Relaxed structures: Cs2PtH3F3

Films of Cs2PtH3F3 with (110) faces were cut to different thicknesses. Each has the bulk's composition, and bare surfaces. Indices refer to the conventional cell of the ordered crystal (Fmm2). The in-plane lattice was held at the bulk's, and all atoms relaxed.

The (110) surface of Cs2PtH3F3 (Fmm2), 6.2 Å film, relaxed in r2SCAN:
18
Lattice="6.2826 0 0 0 8.908 0 0 0 18.7888" pbc="T T F"
H 1.855 4.309 6.709
F 4.42 4.376 6.685
Cs 6.073 6.58 7.675
H 2.902 2.827 7.948
F 2.892 6.478 7.949
Cs 6.016 2.326 8.001
Pt 2.911 4.364 7.958
H 4.002 4.381 9.225
F 1.39 4.444 9.264
F 0.986 8.898 9.525
H 4.658 8.835 9.564
F 5.767 2.024 10.84
Cs 2.644 6.78 10.787
H 5.757 7.281 10.84
Pt 5.749 8.818 10.831
Cs 2.586 2.126 11.114
H 0.522 8.763 12.08
F 4.239 8.83 12.104

The (110) surface of Cs2PtH3F3 (Fmm2), 6.2 Å film, relaxed in PBEsol:
18
Lattice="6.2168 0 0 0 8.8021 0 0 0 18.7888" pbc="T T F"
H 1.79 4.24 6.74
F 4.353 4.313 6.692
Cs 5.989 6.49 7.692
F 2.841 6.422 7.947
Cs 5.929 2.318 8.038
H 2.851 2.769 7.982
Pt 2.86 4.315 7.982
H 3.967 4.34 9.243
F 1.356 4.403 9.297
F 0.996 0.002 9.491
H 4.601 8.741 9.546
F 5.728 2.021 10.842
Cs 2.639 6.719 10.751
H 5.718 7.17 10.807
Pt 5.708 8.716 10.807
Cs 2.579 2.089 11.097
H 0.562 8.641 12.049
F 4.216 8.714 12.096

The (110) surface of Cs2PtH3F3 (Fmm2), 9.3 Å film, relaxed in r2SCAN:
27
Lattice="6.2826 0 0 0 8.908 0 0 0 21.8871" pbc="T T F"
H 1.88 4.382 6.611
F 4.464 4.396 6.62
Cs 6.092 6.581 7.705
H 2.893 2.837 7.784
Pt 2.931 4.373 7.867
Cs 6.012 2.33 7.997
F 2.949 6.479 7.957
H 4.013 4.332 9.138
F 1.397 4.427 9.156
F 0.925 8.863 9.566
H 4.647 8.792 9.734
F 5.773 2.019 10.944
Cs 2.632 2.201 10.944
Cs 2.632 6.634 10.944
H 5.773 7.276 10.944
Pt 5.773 8.811 10.944
H 0.617 8.792 12.153
F 4.338 8.863 12.321
H 1.25 4.332 12.749
F 3.867 4.427 12.731
Cs 5.534 2.33 13.89
F 2.314 6.479 13.93
Pt 2.332 4.373 14.02
H 2.37 2.837 14.103
Cs 5.454 6.581 14.182
F 0.799 4.396 15.267
H 3.383 4.382 15.276

The (110) surface of Cs2PtH3F3 (Fmm2), 9.3 Å film, relaxed in PBEsol:
27
Lattice="6.2168 0 0 0 8.8021 0 0 0 21.8871" pbc="T T F"
F 4.396 4.333 6.646
H 1.812 4.321 6.656
Cs 5.999 6.49 7.742
H 2.834 2.776 7.825
Pt 2.877 4.322 7.907
Cs 5.923 2.318 8.039
F 2.903 6.422 7.984
H 3.975 4.28 9.173
F 1.356 4.383 9.203
F 0.918 8.761 9.559
H 4.577 8.687 9.735
F 5.712 2.02 10.944
Cs 2.604 2.179 10.944
Cs 2.604 6.569 10.944
H 5.712 7.167 10.944
Pt 5.712 8.712 10.944
H 0.631 8.687 12.153
F 4.29 8.761 12.329
H 1.233 4.28 12.714
F 3.853 4.383 12.684
Cs 5.502 2.318 13.848
F 2.305 6.422 13.903
Pt 2.331 4.322 13.98
H 2.374 2.776 14.062
Cs 5.426 6.49 14.145
F 0.812 4.333 15.241
H 3.396 4.321 15.231

The (110) surface of Cs2PtH3F3 (Fmm2), 12.4 Å film, relaxed in r2SCAN:
36
Lattice="6.2826 0 0 0 8.908 0 0 0 24.9854" pbc="T T F"
H 1.887 4.386 6.621
F 4.467 4.405 6.623
Cs 6.113 6.595 7.658
H 2.905 2.846 7.801
Pt 2.939 4.383 7.876
Cs 6.026 2.345 7.989
F 2.954 6.49 7.962
H 4.023 4.345 9.146
F 1.407 4.443 9.168
F 0.956 8.874 9.506
H 4.662 8.825 9.644
H 5.77 7.271 10.819
F 5.799 2.007 10.918
Cs 2.641 6.633 10.924
Pt 5.783 8.807 10.861
Cs 2.641 2.193 10.968
H 0.617 8.756 12.075
F 4.33 8.837 12.217
F 3.82 4.383 12.768
H 1.25 4.302 12.91
Cs 5.509 6.647 14.018
Cs 5.508 2.179 14.061
Pt 2.367 4.354 14.125
F 2.351 6.461 14.068
H 2.38 2.817 14.167
H 3.488 4.371 15.342
F 0.911 4.42 15.48
H 4.127 8.799 15.84
F 0.46 8.897 15.817
F 5.196 2.036 17.024
Cs 2.123 6.799 16.997
Pt 5.211 8.837 17.109
H 5.245 7.3 17.185
Cs 2.036 2.141 17.328
H 6.262 8.84 18.365
F 3.683 8.859 18.362

The (110) surface of Cs2PtH3F3 (Fmm2), 12.4 Å film, relaxed in PBEsol:
36
Lattice="6.2168 0 0 0 8.8021 0 0 0 24.9854" pbc="T T F"
H 1.824 4.323 6.677
F 4.404 4.34 6.664
Cs 6.027 6.508 7.706
H 2.849 2.784 7.857
Pt 2.889 4.331 7.929
Cs 5.94 2.328 8.047
F 2.91 6.432 7.998
H 3.985 4.294 9.195
F 1.367 4.399 9.226
F 0.954 8.769 9.515
H 4.595 8.726 9.652
H 5.705 7.16 10.826
F 5.745 2.006 10.937
Cs 2.616 6.567 10.927
Pt 5.722 8.707 10.872
Cs 2.61 2.175 10.987
H 0.627 8.642 12.088
F 4.275 8.734 12.231
F 3.789 4.333 12.754
H 1.22 4.241 12.897
F 2.32 6.407 14.049
Cs 5.454 6.576 13.998
Cs 5.449 2.166 14.059
Pt 2.343 4.305 14.114
H 2.359 2.759 14.159
H 3.47 4.325 15.333
F 0.893 4.368 15.471
H 4.079 8.695 15.79
F 0.481 8.8 15.759
Cs 2.124 6.729 16.939
F 5.155 2.031 16.987
H 5.216 7.185 17.128
Pt 5.176 8.732 17.056
Cs 2.038 2.107 17.28
H 0.023 8.724 18.308
F 3.661 8.741 18.321
